Relaxed structures: KLiTa2O6

A uniaxial stress strained KLiTa2O6 along [010]. Positive strain is tensile. Indices refer to the conventional cell of the ordered crystal (Pmm2). The atoms and the rest of the lattice relaxed, so that the only stress is the imposed one.

KLiTa2O6 (Pmm2), -1.6% uniaxial strain along [010], relaxed in PBE (VASP):
{"group": "Pmm2", "cell": {"a": 4.006, "b": 7.874, "c": 4.076}, "sites": [["K", "1d", 0.5, 0.5, 0.5269], ["Li", "1c", 0.5, 0, 0.2279], ["O", "1a", 0, 0, 0.0831], ["O", "1b", 0, 0.5, 0.0525], ["O", "2g", 0, 0.2526, 0.5529], ["O", "2h", 0.5, 0.2385, 0.0564], ["Ta", "2g", 0, 0.2487, 0.0108]]}

KLiTa2O6 (Pmm2), -0.8% uniaxial strain along [010], relaxed in PBE (VASP):
{"group": "Pmm2", "cell": {"a": 4.005, "b": 7.938, "c": 4.057}, "sites": [["K", "1d", 0.5, 0.5, 0.5297], ["Li", "1c", 0.5, 0, 0.2189], ["O", "1a", 0, 0, 0.0787], ["O", "1b", 0, 0.5, 0.0513], ["O", "2g", 0, 0.2533, 0.5531], ["O", "2h", 0.5, 0.2385, 0.0581], ["Ta", "2g", 0, 0.249, 0.0147]]}

KLiTa2O6 (Pmm2), +0.8% uniaxial strain along [010], relaxed in PBE (VASP):
{"group": "Pmm2", "cell": {"a": 4.002, "b": 8.066, "c": 4.027}, "sites": [["K", "1d", 0.5, 0.5, 0.5346], ["Li", "1c", 0.5, 0, 0.1989], ["O", "1a", 0, 0, 0.0724], ["O", "1b", 0, 0.5, 0.0505], ["O", "2g", 0, 0.2547, 0.5542], ["O", "2h", 0.5, 0.2383, 0.061], ["Ta", "2g", 0, 0.2494, 0.0218]]}

KLiTa2O6 (Pmm2), +1.6% uniaxial strain along [010], relaxed in PBE (VASP):
{"group": "Pmm2", "cell": {"a": 3.999, "b": 8.13, "c": 4.015}, "sites": [["K", "1d", 0.5, 0.5, 0.5369], ["Li", "1c", 0.5, 0, 0.1879], ["O", "1a", 0, 0, 0.0701], ["O", "1b", 0, 0.5, 0.0508], ["O", "2g", 0, 0.2554, 0.555], ["O", "2h", 0.5, 0.2382, 0.0621], ["Ta", "2g", 0, 0.2496, 0.0252]]}

KLiTa2O6 (Pmm2), +1.6% uniaxial strain along [010], other dimensions held, relaxed in PBE (VASP):
{"group": "Pmm2", "cell": {"a": 4.004, "b": 8.13, "c": 4.041}, "sites": [["K", "1d", 0.5, 0.5, 0.5352], ["Li", "1c", 0.5, 0, 0.1894], ["O", "1a", 0, 0, 0.0706], ["O", "1b", 0, 0.5, 0.0511], ["O", "2g", 0, 0.2552, 0.5569], ["O", "2h", 0.5, 0.2384, 0.0628], ["Ta", "2g", 0, 0.2496, 0.0224]]}
